Orthorhombic Ta2TiCN2 from first principles

Ta2TiCN2 was derived from Ta2NbCN2 (Amm2; itself made from TaN by substitution) by replacing Nb by Ti.

We optimised the atoms and lattice with plane-wave LDA in Quantum ESPRESSO, keeping the symmetry. We then ran r2SCAN+rVV10 (VASP) on the result. For comparison we relaxed it with the machine-learned potential PET-MAD-S 1.6 and PBE (VASP).

Computing times, on virtual CPUs of a shared server
Method | k-points | One run
LDA (Quantum ESPRESSO) | 13×9×9 | 2.8 min on 4 CPUs
PBE (VASP) | 13×9×9 | not given
r2SCAN+rVV10 (VASP) | 13×9×9 | not given
PET-MAD-S 1.6 | n/a | under 1 s on 1 CPU
One run is the wall time to compute the 6-atom cell from scratch, at fixed geometry with those k-points, plus any analysis of its bands, orbitals and charges, which differs between methods.

The density of states is a broadened average over interpolated bands, and can be 20% or more from the value at the Fermi level itself. The formation energy's elemental references include diamond-cubic C.

{"space_group": "Amm2 (No. 38)", "abc_angstrom": [2.889, 9.114, 5.038], "angles": [90, 90, 90], "sites": [["C", "2a", 0, 0, 0.3974], ["N", "4d", 0, 0.3045, 0.3096], ["Ti", "2a", 0, 0, 0.9822], ["Ta", "4e", 0.5, 0.3339, 0.0006]]}

Property | LDA | PET-MAD-S 1.6 | r2SCAN+rVV10 | PBE
Formation energy (eV/atom) | −1.163 | −1.117 | n/a | −0.901
Volume per atom (Å³) | 11.05 | 11.40 | n/a | 11.60
Bulk modulus (GPa) | n/a | 272 | n/a | n/a
Density of states at E_F (states/eV per atom) | 0.48 | n/a | 0.41 | 0.49

It has no band gap in LDA, and the states at the Fermi level are mainly Ti d and Ta d.

At 0 K, PET-MAD-S 1.6 finds no imaginary vibration in a supercell of 48 atoms.